Relaxed structures: WMo3

The amount of Nb in strained WMo3 was varied, by putting it in place of one W atom in cells of 32 and 16 atoms. In each cell the atoms and the lattice normal to the strained plane relaxed.

WMo3 (P4/mmm), under +1.5% of biaxial strain in the (001) plane, relaxed in PBEsol (VASP):
{"group": "P4/mmm", "cell": {"a": 3.181, "c": 6.216}, "sites": [["Mo", "1c", 0.5, 0.5, 0], ["Mo", "2g", 0, 0, 0.2494], ["W", "1d", 0.5, 0.5, 0.5]]}

Nb substituting for W in WMo3 (P4/mmm), under +1.5% of biaxial strain in the (001) plane, 12.5% Nb, relaxed in PBEsol (VASP):
{"group": "I4/mmm", "cell": {"a": 8.997, "c": 12.451}, "sites": [["Mo", "4d", 0, 0.5, 0.25], ["Mo", "4e", 0, 0, 0.2507], ["Mo", "8f", 0.25, 0.25, 0.25], ["Mo", "16n", 0, 0.2495, 0.3749], ["Mo", "16n", 0, 0.2515, 0.1259], ["Nb", "2a", 0, 0, 0], ["W", "2b", 0, 0, 0.5], ["W", "4c", 0, 0.5, 0], ["W", "8h", 0.2494, 0.2494, 0.5]]}

Nb substituting for W in WMo3 (P4/mmm), under +1.5% of biaxial strain in the (001) plane, 25% Nb, relaxed in PBEsol (VASP):
{"group": "I4/mmm", "cell": {"a": 6.362, "c": 12.478}, "sites": [["Mo", "4d", 0, 0.5, 0.25], ["Mo", "4e", 0, 0, 0.2487], ["Mo", "16m", 0.2489, 0.2489, 0.1257], ["Nb", "2b", 0, 0, 0.5], ["W", "2a", 0, 0, 0], ["W", "4c", 0, 0.5, 0]]}
